Relaxed structures: Pt7Ag

One point defect at a time was put into Pt7Ag: Ag vacancy; Ag-on-Pt antisite (next to 12 Pt); H interstitial. The perfect cell has 32 atoms. Its lattice was held, and the atoms relaxed.

Pt7Ag (Fm-3m), relaxed in r2SCAN+SOC:
{"group": "Fm-3m", "cell": {"a": 7.905}, "sites": [["Ag", "4b", 0, 0, 0.5], ["Pt", "4a", 0, 0, 0], ["Pt", "24d", 0, 0.25, 0.25]]}

A neutral Ag vacancy in Pt7Ag (Fm-3m), 32-atom cell, relaxed in r2SCAN:
{"group": "Pm-3m", "cell": {"a": 7.902}, "sites": [["Ag", "3d", 0, 0, 0.5], ["Pt", "1a", 0, 0, 0], ["Pt", "3c", 0, 0.5, 0.5], ["Pt", "12i", 0, 0.2514, 0.2514], ["Pt", "12j", 0.2563, 0.2563, 0.5]]}

A neutral Ag vacancy in Pt7Ag (Fm-3m), 32-atom cell, relaxed in PBEsol:
{"group": "Pm-3m", "cell": {"a": 7.853}, "sites": [["Ag", "3d", 0, 0, 0.5], ["Pt", "1a", 0, 0, 0], ["Pt", "3c", 0, 0.5, 0.5], ["Pt", "12i", 0, 0.2513, 0.2513], ["Pt", "12j", 0.256, 0.256, 0.5]]}

A neutral Ag vacancy in Pt7Ag (Fm-3m), 32-atom cell, relaxed in r2SCAN+SOC:
{"group": "Pm-3m", "cell": {"a": 7.905}, "sites": [["Ag", "3d", 0, 0, 0.5], ["Pt", "1a", 0, 0, 0], ["Pt", "3c", 0, 0.5, 0.5], ["Pt", "12i", 0, 0.2514, 0.2514], ["Pt", "12j", 0.2563, 0.2563, 0.5]]}

A neutral Ag-on-Pt antisite (next to 12 Pt) in Pt7Ag (Fm-3m), 32-atom cell, relaxed in r2SCAN:
{"group": "Pm-3m", "cell": {"a": 7.902}, "sites": [["Ag", "1a", 0, 0, 0], ["Ag", "1b", 0.5, 0.5, 0.5], ["Ag", "3d", 0, 0, 0.5], ["Pt", "3c", 0, 0.5, 0.5], ["Pt", "12i", 0, 0.2512, 0.2512], ["Pt", "12j", 0.2497, 0.2497, 0.5]]}

A neutral Ag-on-Pt antisite (next to 12 Pt) in Pt7Ag (Fm-3m), 32-atom cell, relaxed in PBEsol:
{"group": "Pm-3m", "cell": {"a": 7.853}, "sites": [["Ag", "1a", 0, 0, 0], ["Ag", "1b", 0.5, 0.5, 0.5], ["Ag", "3d", 0, 0, 0.5], ["Pt", "3c", 0, 0.5, 0.5], ["Pt", "12i", 0, 0.2511, 0.2511], ["Pt", "12j", 0.2498, 0.2498, 0.5]]}

A neutral Ag-on-Pt antisite (next to 12 Pt) in Pt7Ag (Fm-3m), 32-atom cell, relaxed in r2SCAN+SOC:
{"group": "Pm-3m", "cell": {"a": 7.905}, "sites": [["Ag", "1a", 0, 0, 0], ["Ag", "1b", 0.5, 0.5, 0.5], ["Ag", "3d", 0, 0, 0.5], ["Pt", "3c", 0, 0.5, 0.5], ["Pt", "12i", 0, 0.2514, 0.2514], ["Pt", "12j", 0.2497, 0.2497, 0.5]]}

A neutral H interstitial in Pt7Ag (Fm-3m), 32-atom cell, relaxed in r2SCAN:
{"group": "P4mm", "cell": {"a": 7.902, "c": 7.902}, "sites": [["Ag", "1a", 0, 0, 0.4988], ["Ag", "1b", 0.5, 0.5, 0.4944], ["Ag", "2c", 0, 0.5, 0.999], ["H", "1b", 0.5, 0.5, 0.7853], ["Pt", "1a", 0, 0, 0.9987], ["Pt", "1b", 0.5, 0.5, 0.0087], ["Pt", "2c", 0, 0.5, 0.4981], ["Pt", "4d", 0.249, 0.249, 0.9997], ["Pt", "4d", 0.2491, 0.2491, 0.4981], ["Pt", "4e", 0, 0.2493, 0.749], ["Pt", "4e", 0, 0.2494, 0.2487], ["Pt", "4f", 0.2463, 0.5, 0.747], ["Pt", "4f", 0.2478, 0.5, 0.25]]}

A neutral H interstitial in Pt7Ag (Fm-3m), 32-atom cell, relaxed in PBEsol:
{"group": "P4mm", "cell": {"a": 7.853, "c": 7.853}, "sites": [["Ag", "1a", 0, 0, 0.499], ["Ag", "1b", 0.5, 0.5, 0.4946], ["Ag", "2c", 0, 0.5, 0.9994], ["H", "1b", 0.5, 0.5, 0.7766], ["Pt", "1a", 0, 0, 0.999], ["Pt", "1b", 0.5, 0.5, 0.0084], ["Pt", "2c", 0, 0.5, 0.4982], ["Pt", "4d", 0.2491, 0.2491, 0.9999], ["Pt", "4d", 0.2492, 0.2492, 0.4984], ["Pt", "4e", 0, 0.2493, 0.7492], ["Pt", "4e", 0, 0.2495, 0.249], ["Pt", "4f", 0.2463, 0.5, 0.7478], ["Pt", "4f", 0.2481, 0.5, 0.2499]]}

A neutral H interstitial in Pt7Ag (Fm-3m), 32-atom cell, relaxed in r2SCAN+SOC:
{"group": "P4mm", "cell": {"a": 7.905, "c": 7.905}, "sites": [["Ag", "1a", 0, 0, 0.4988], ["Ag", "1b", 0.5, 0.5, 0.4944], ["Ag", "2c", 0, 0.5, 0.999], ["H", "1b", 0.5, 0.5, 0.7847], ["Pt", "1a", 0, 0, 0.9987], ["Pt", "1b", 0.5, 0.5, 0.0092], ["Pt", "2c", 0, 0.5, 0.498], ["Pt", "4d", 0.2491, 0.2491, 0.9997], ["Pt", "4d", 0.2492, 0.2492, 0.4982], ["Pt", "4e", 0, 0.2492, 0.749], ["Pt", "4e", 0, 0.2494, 0.2487], ["Pt", "4f", 0.2461, 0.5, 0.7471], ["Pt", "4f", 0.2478, 0.5, 0.25]]}
